BaLa2Cu (P4mm)

This crystal was derived from BaLa2Ag (P4mm) by replacing Ag by Cu.

How was it computed?
Structure relaxed by r2SCAN in our DFT code. Relaxed separately: the hybrid HSE06 (our DFT code).

Computing times, on virtual CPUs of a shared AMD EPYC server
Method | k-points | One run
r2SCAN (our DFT code) | 10×10×4 | 54 s on 1 CPU
r2SCAN+SOC (our DFT code) | 10×10×4 | 1.9 min on 1 CPU
HSE06 (our DFT code) | 8×8×3 | 1.8 min on 2 CPUs
One run is the wall time to compute the 4-atom cell from scratch, at fixed geometry with those k-points, plus any analysis of its bands, orbitals and charges, which differs between methods.

The plasma energy is the unscreened one, from the bands' slopes on the Fermi surface, which was sampled on a fine grid of its own, and not on the k-mesh. It is not the plasmon's energy, which is shifted by transitions between bands. Among metals that have been measured, Drude fits to optical data mostly come within 10% of such values for simple and noble metals. They are up to about 40% lower for transition metals and their compounds, and lower still for strongly correlated ones. The mean over directions is a root mean square. The product ρλ of resistivity and mean free path follows from the Fermi surface alone, which was sampled on a fine grid of its own, and not on the k-mesh. It assumes one mean free path λ for all electrons, and gives neither ρ nor λ by itself. The smaller it is, the less resistivity a thin film's or wire's surfaces add. As a guide to real films it is rough: among metals that have been measured, fits to resistivity against thickness match it for some, and are larger for most, at times tenfold. The mean over directions is a harmonic one. HSE06 tends to make a metal's bands too wide and its moments too large, so a GGA is often nearer to measurement.

Where are the atoms?
data_BaLa2Cu
_symmetry_space_group_name_H-M 'P4mm'
_symmetry_Int_Tables_number 99
_cell_length_a 3.813
_cell_length_b 3.813
_cell_length_c 9.52
_cell_angle_alpha 90
_cell_angle_beta 90
_cell_angle_gamma 90
loop_
_atom_site_label
_atom_site_fract_x
_atom_site_fract_y
_atom_site_fract_z
Cu1 0.5 0.5 0.2454
Ba1 0 0 0.0137
La1 0 0 0.3967
La2 0.5 0.5 0.6582

What does the calculation predict?
Property | r2SCAN | HSE06
Formation energy (eV/atom) | 0.032 | 0.027
Volume per atom (Å³) | 34.60 | 36.02
Drude plasma energy (mean over directions), in eV | 3.39 | n/a
Resistivity times mean free path, ρλ (mean over directions), in 10⁻¹⁶ Ω m² | 16.7 | n/a

It has no band gap in r2SCAN, and the states at the Fermi level are mainly La d. It has none in HSE06 either. PBEsol in our DFT code disagrees on the volume per atom, giving 31.88 Å³. Local-orbital WC in the program SIESTA disagrees on the volume per atom, giving 32.04 Å³.

What is known of its stability?
At 0 K, PBEsol in our DFT code finds an imaginary vibration in a supercell of 128 atoms, which may only come from too few k-points, though HSE06 finds no imaginary vibration at the zone centre. In r2SCAN it is unstable against its elements.